Relaxed structures: RbKLi2Se2

Biaxial strain was applied to RbKLi2Se2 in the (110) plane. Positive strain is tensile. The atoms and the rest of the lattice relaxed, so that the only stress is the imposed one.

RbKLi2Se2 (P4mm), relaxed in LDA (our DFT code):
{"group": "P4mm", "cell": {"a": 4.427, "c": 7.189}, "sites": [["K", "1b", 0.5, 0.5, 0.3203], ["Li", "2c", 0, 0.5, 0.6523], ["Rb", "1a", 0, 0, 0.9978], ["Se", "1a", 0, 0, 0.4639], ["Se", "1b", 0.5, 0.5, 0.838]]}

RbKLi2Se2 (P4mm), relaxed in r2SCAN+D3(BJ) (our DFT code):
{"group": "P4mm", "cell": {"a": 4.508, "c": 7.317}, "sites": [["K", "1b", 0.5, 0.5, 0.3192], ["Li", "2c", 0, 0.5, 0.6524], ["Rb", "1a", 0, 0, 0.9988], ["Se", "1a", 0, 0, 0.4646], ["Se", "1b", 0.5, 0.5, 0.8372]]}

RbKLi2Se2 (P4mm), relaxed in MS1 (VASP):
{"group": "P4mm", "cell": {"a": 4.564, "c": 7.471}, "sites": [["K", "1b", 0.5, 0.5, 0.3261], ["Li", "2c", 0, 0.5, 0.6508], ["Rb", "1a", 0, 0, 0.9972], ["Se", "1a", 0, 0, 0.4668], ["Se", "1b", 0.5, 0.5, 0.8328]]}

RbKLi2Se2 (P4mm), relaxed in PBEsol+D3(BJ) (SIESTA):
{"group": "P4mm", "cell": {"a": 4.427, "c": 7.172}, "sites": [["K", "1b", 0.5, 0.5, 0.3172], ["Li", "2c", 0, 0.5, 0.6525], ["Rb", "1a", 0, 0, 0.9989], ["Se", "1a", 0, 0, 0.4618], ["Se", "1b", 0.5, 0.5, 0.8415]]}

RbKLi2Se2 (P4mm), -3% biaxial strain in the (110) plane, relaxed in r2SCAN (our DFT code):
{"group": "Cmm2", "cell": {"a": 6.247, "b": 6.526, "c": 7.181}, "sites": [["K", "2b", 0, 0.5, 0.318], ["Li", "4c", 0.25, 0.25, 0.6525], ["Rb", "2a", 0, 0, 0.9982], ["Se", "2a", 0, 0, 0.4657], ["Se", "2b", 0, 0.5, 0.8376]]}

RbKLi2Se2 (P4mm), -3% biaxial strain in the (110) plane, relaxed in PBEsol (VASP):
{"group": "Cmm2", "cell": {"a": 6.187, "b": 6.47, "c": 7.123}, "sites": [["K", "2b", 0, 0.5, 0.318], ["Li", "4c", 0.25, 0.25, 0.6525], ["Rb", "2a", 0, 0, 0.9977], ["Se", "2a", 0, 0, 0.465], ["Se", "2b", 0, 0.5, 0.8387]]}

RbKLi2Se2 (P4mm), -3% biaxial strain in the (110) plane, relaxed in LDA (our DFT code):
{"group": "Cmm2", "cell": {"a": 6.073, "b": 6.351, "c": 6.973}, "sites": [["K", "2b", 0, 0.5, 0.317], ["Li", "4c", 0.25, 0.25, 0.6525], ["Rb", "2a", 0, 0, 0.9985], ["Se", "2a", 0, 0, 0.4648], ["Se", "2b", 0, 0.5, 0.8393]]}

RbKLi2Se2 (P4mm), -3% biaxial strain in the (110) plane, relaxed in r2SCAN+D3(BJ) (our DFT code):
{"group": "Cmm2", "cell": {"a": 6.185, "b": 6.459, "c": 7.097}, "sites": [["K", "2b", 0, 0.5, 0.316], ["Li", "4c", 0.25, 0.25, 0.6525], ["Rb", "2a", 0, 0, 0.9994], ["Se", "2a", 0, 0, 0.4655], ["Se", "2b", 0, 0.5, 0.8386]]}

RbKLi2Se2 (P4mm), -3% biaxial strain in the (110) plane, relaxed in MS1 (VASP):
{"group": "Cmm2", "cell": {"a": 6.262, "b": 6.544, "c": 7.247}, "sites": [["K", "2b", 0, 0.5, 0.3184], ["Li", "4c", 0.25, 0.25, 0.6541], ["Rb", "2a", 0, 0, 0.9968], ["Se", "2a", 0, 0, 0.4664], ["Se", "2b", 0, 0.5, 0.8347]]}

RbKLi2Se2 (P4mm), -3% biaxial strain in the (110) plane, relaxed in PBEsol+D3(BJ) (SIESTA):
{"group": "Cmm2", "cell": {"a": 6.072, "b": 6.35, "c": 6.957}, "sites": [["K", "2b", 0, 0.5, 0.315], ["Li", "4c", 0.25, 0.25, 0.6526], ["Rb", "2a", 0, 0, 0.9991], ["Se", "2a", 0, 0, 0.4629], ["Se", "2b", 0, 0.5, 0.8423]]}

RbKLi2Se2 (P4mm), -1.5% biaxial strain in the (110) plane, relaxed in r2SCAN (our DFT code):
{"group": "Cmm2", "cell": {"a": 6.343, "b": 6.481, "c": 7.292}, "sites": [["K", "2b", 0, 0.5, 0.3199], ["Li", "4c", 0.25, 0.25, 0.6524], ["Rb", "2a", 0, 0, 0.9977], ["Se", "2a", 0, 0, 0.4652], ["Se", "2b", 0, 0.5, 0.8368]]}

RbKLi2Se2 (P4mm), -1.5% biaxial strain in the (110) plane, relaxed in PBEsol (VASP):
{"group": "Cmm2", "cell": {"a": 6.282, "b": 6.422, "c": 7.233}, "sites": [["K", "2b", 0, 0.5, 0.3197], ["Li", "4c", 0.25, 0.25, 0.6525], ["Rb", "2a", 0, 0, 0.9972], ["Se", "2a", 0, 0, 0.4645], ["Se", "2b", 0, 0.5, 0.838]]}

RbKLi2Se2 (P4mm), -1.5% biaxial strain in the (110) plane, relaxed in LDA (our DFT code):
{"group": "Cmm2", "cell": {"a": 6.167, "b": 6.304, "c": 7.081}, "sites": [["K", "2b", 0, 0.5, 0.3184], ["Li", "4c", 0.25, 0.25, 0.6524], ["Rb", "2a", 0, 0, 0.9981], ["Se", "2a", 0, 0, 0.4642], ["Se", "2b", 0, 0.5, 0.8389]]}

RbKLi2Se2 (P4mm), -1.5% biaxial strain in the (110) plane, relaxed in r2SCAN+D3(BJ) (our DFT code):
{"group": "Cmm2", "cell": {"a": 6.28, "b": 6.416, "c": 7.207}, "sites": [["K", "2b", 0, 0.5, 0.3174], ["Li", "4c", 0.25, 0.25, 0.6525], ["Rb", "2a", 0, 0, 0.9991], ["Se", "2a", 0, 0, 0.4649], ["Se", "2b", 0, 0.5, 0.8381]]}

RbKLi2Se2 (P4mm), -1.5% biaxial strain in the (110) plane, relaxed in MS1 (VASP):
{"group": "Cmm2", "cell": {"a": 6.359, "b": 6.499, "c": 7.359}, "sites": [["K", "2b", 0, 0.5, 0.3229], ["Li", "4c", 0.25, 0.25, 0.6513], ["Rb", "2a", 0, 0, 0.9977], ["Se", "2a", 0, 0, 0.4669], ["Se", "2b", 0, 0.5, 0.8344]]}

RbKLi2Se2 (P4mm), -1.5% biaxial strain in the (110) plane, relaxed in PBEsol+D3(BJ) (SIESTA):
{"group": "Cmm2", "cell": {"a": 6.166, "b": 6.303, "c": 7.064}, "sites": [["K", "2b", 0, 0.5, 0.3159], ["Li", "4c", 0.25, 0.25, 0.6526], ["Rb", "2a", 0, 0, 0.999], ["Se", "2a", 0, 0, 0.4623], ["Se", "2b", 0, 0.5, 0.8421]]}

RbKLi2Se2 (P4mm), +1.5% biaxial strain in the (110) plane, relaxed in r2SCAN (our DFT code):
{"group": "Cmm2", "cell": {"a": 6.401, "b": 6.536, "c": 7.515}, "sites": [["K", "2b", 0, 0.5, 0.6747], ["Li", "4c", 0.25, 0.25, 0.3479], ["Rb", "2a", 0, 0, 0.0036], ["Se", "2a", 0, 0, 0.535], ["Se", "2b", 0, 0.5, 0.1664]]}

RbKLi2Se2 (P4mm), +1.5% biaxial strain in the (110) plane, relaxed in PBEsol (VASP):
{"group": "Cmm2", "cell": {"a": 6.337, "b": 6.474, "c": 7.454}, "sites": [["K", "2b", 0, 0.5, 0.6751], ["Li", "4c", 0.25, 0.25, 0.3478], ["Rb", "2a", 0, 0, 0.0041], ["Se", "2a", 0, 0, 0.5356], ["Se", "2b", 0, 0.5, 0.1651]]}

RbKLi2Se2 (P4mm), +1.5% biaxial strain in the (110) plane, relaxed in LDA (our DFT code):
{"group": "Cmm2", "cell": {"a": 6.22, "b": 6.355, "c": 7.296}, "sites": [["K", "2b", 0, 0.5, 0.6774], ["Li", "4c", 0.25, 0.25, 0.3478], ["Rb", "2a", 0, 0, 0.0027], ["Se", "2a", 0, 0, 0.5362], ["Se", "2b", 0, 0.5, 0.1636]]}

RbKLi2Se2 (P4mm), +1.5% biaxial strain in the (110) plane, relaxed in r2SCAN+D3(BJ) (our DFT code):
{"group": "Cmm2", "cell": {"a": 6.338, "b": 6.472, "c": 7.426}, "sites": [["K", "2b", 0, 0.5, 0.6786], ["Li", "4c", 0.25, 0.25, 0.3477], ["Rb", "2a", 0, 0, 0.0016], ["Se", "2a", 0, 0, 0.5355], ["Se", "2b", 0, 0.5, 0.1643]]}

RbKLi2Se2 (P4mm), +1.5% biaxial strain in the (110) plane, relaxed in MS1 (VASP):
{"group": "Cmm2", "cell": {"a": 6.416, "b": 6.552, "c": 7.583}, "sites": [["K", "2b", 0, 0.5, 0.6698], ["Li", "4c", 0.25, 0.25, 0.3498], ["Rb", "2a", 0, 0, 0.0035], ["Se", "2a", 0, 0, 0.533], ["Se", "2b", 0, 0.5, 0.1695]]}

RbKLi2Se2 (P4mm), +1.5% biaxial strain in the (110) plane, relaxed in PBEsol+D3(BJ) (SIESTA):
{"group": "Cmm2", "cell": {"a": 6.225, "b": 6.354, "c": 7.279}, "sites": [["K", "2b", 0, 0.5, 0.6813], ["Li", "4c", 0.25, 0.25, 0.3475], ["Rb", "2a", 0, 0, 0.0013], ["Se", "2a", 0, 0, 0.5383], ["Se", "2b", 0, 0.5, 0.1594]]}

RbKLi2Se2 (P4mm), +3% biaxial strain in the (110) plane, relaxed in r2SCAN (our DFT code):
{"group": "Cmm2", "cell": {"a": 6.365, "b": 6.633, "c": 7.626}, "sites": [["K", "2b", 0, 0.5, 0.6709], ["Li", "4c", 0.25, 0.25, 0.3481], ["Rb", "2a", 0, 0, 0.0046], ["Se", "2a", 0, 0, 0.5348], ["Se", "2b", 0, 0.5, 0.1691]]}

RbKLi2Se2 (P4mm), +3% biaxial strain in the (110) plane, relaxed in PBEsol (VASP):
{"group": "Cmm2", "cell": {"a": 6.299, "b": 6.569, "c": 7.564}, "sites": [["K", "2b", 0, 0.5, 0.6714], ["Li", "4c", 0.25, 0.25, 0.3481], ["Rb", "2a", 0, 0, 0.0051], ["Se", "2a", 0, 0, 0.5352], ["Se", "2b", 0, 0.5, 0.1677]]}

RbKLi2Se2 (P4mm), +3% biaxial strain in the (110) plane, relaxed in LDA (our DFT code):
{"group": "Cmm2", "cell": {"a": 6.182, "b": 6.448, "c": 7.404}, "sites": [["K", "2b", 0, 0.5, 0.6743], ["Li", "4c", 0.25, 0.25, 0.348], ["Rb", "2a", 0, 0, 0.0033], ["Se", "2a", 0, 0, 0.536], ["Se", "2b", 0, 0.5, 0.1658]]}

RbKLi2Se2 (P4mm), +3% biaxial strain in the (110) plane, relaxed in r2SCAN+D3(BJ) (our DFT code):
{"group": "Cmm2", "cell": {"a": 6.303, "b": 6.567, "c": 7.536}, "sites": [["K", "2b", 0, 0.5, 0.6757], ["Li", "4c", 0.25, 0.25, 0.3479], ["Rb", "2a", 0, 0, 0.0022], ["Se", "2a", 0, 0, 0.5354], ["Se", "2b", 0, 0.5, 0.1664]]}

RbKLi2Se2 (P4mm), +3% biaxial strain in the (110) plane, relaxed in MS1 (VASP):
{"group": "Cmm2", "cell": {"a": 6.379, "b": 6.649, "c": 7.695}, "sites": [["K", "2b", 0, 0.5, 0.6703], ["Li", "4c", 0.25, 0.25, 0.3453], ["Rb", "2a", 0, 0, 0.0079], ["Se", "2a", 0, 0, 0.5338], ["Se", "2b", 0, 0.5, 0.1729]]}

RbKLi2Se2 (P4mm), +3% biaxial strain in the (110) plane, relaxed in PBEsol+D3(BJ) (SIESTA):
{"group": "Cmm2", "cell": {"a": 6.19, "b": 6.448, "c": 7.387}, "sites": [["K", "2b", 0, 0.5, 0.6793], ["Li", "4c", 0.25, 0.25, 0.3478], ["Rb", "2a", 0, 0, 0.0015], ["Se", "2a", 0, 0, 0.5382], ["Se", "2b", 0, 0.5, 0.161]]}

RbKLi2Se2 (P4mm), +3% biaxial strain in the (110) plane, other dimensions held, relaxed in r2SCAN (our DFT code):
{"group": "Cmm2", "cell": {"a": 6.44, "b": 6.633, "c": 7.626}, "sites": [["K", "2b", 0, 0.5, 0.6694], ["Li", "4c", 0.25, 0.25, 0.3481], ["Rb", "2a", 0, 0, 0.0059], ["Se", "2a", 0, 0, 0.5343], ["Se", "2b", 0, 0.5, 0.1697]]}

RbKLi2Se2 (P4mm), +3% biaxial strain in the (110) plane, other dimensions held, relaxed in PBEsol (VASP):
{"group": "Cmm2", "cell": {"a": 6.378, "b": 6.569, "c": 7.564}, "sites": [["K", "2b", 0, 0.5, 0.6697], ["Li", "4c", 0.25, 0.25, 0.3481], ["Rb", "2a", 0, 0, 0.0066], ["Se", "2a", 0, 0, 0.5346], ["Se", "2b", 0, 0.5, 0.1685]]}

RbKLi2Se2 (P4mm), +3% biaxial strain in the (110) plane, other dimensions held, relaxed in LDA (our DFT code):
{"group": "Cmm2", "cell": {"a": 6.261, "b": 6.448, "c": 7.404}, "sites": [["K", "2b", 0, 0.5, 0.6727], ["Li", "4c", 0.25, 0.25, 0.348], ["Rb", "2a", 0, 0, 0.0048], ["Se", "2a", 0, 0, 0.5355], ["Se", "2b", 0, 0.5, 0.1664]]}

RbKLi2Se2 (P4mm), +3% biaxial strain in the (110) plane, other dimensions held, relaxed in r2SCAN+D3(BJ) (our DFT code):
{"group": "Cmm2", "cell": {"a": 6.376, "b": 6.567, "c": 7.536}, "sites": [["K", "2b", 0, 0.5, 0.6744], ["Li", "4c", 0.25, 0.25, 0.3479], ["Rb", "2a", 0, 0, 0.0035], ["Se", "2a", 0, 0, 0.535], ["Se", "2b", 0, 0.5, 0.1669]]}

RbKLi2Se2 (P4mm), +3% biaxial strain in the (110) plane, other dimensions held, relaxed in MS1 (VASP):
{"group": "Cmm2", "cell": {"a": 6.455, "b": 6.649, "c": 7.695}, "sites": [["K", "2b", 0, 0.5, 0.6694], ["Li", "4c", 0.25, 0.25, 0.3447], ["Rb", "2a", 0, 0, 0.0094], ["Se", "2a", 0, 0, 0.5336], ["Se", "2b", 0, 0.5, 0.1738]]}

RbKLi2Se2 (P4mm), +3% biaxial strain in the (110) plane, other dimensions held, relaxed in PBEsol+D3(BJ) (SIESTA):
{"group": "Cmm2", "cell": {"a": 6.26, "b": 6.448, "c": 7.387}, "sites": [["K", "2b", 0, 0.5, 0.6779], ["Li", "4c", 0.25, 0.25, 0.3478], ["Rb", "2a", 0, 0, 0.0027], ["Se", "2a", 0, 0, 0.5378], ["Se", "2b", 0, 0.5, 0.1615]]}
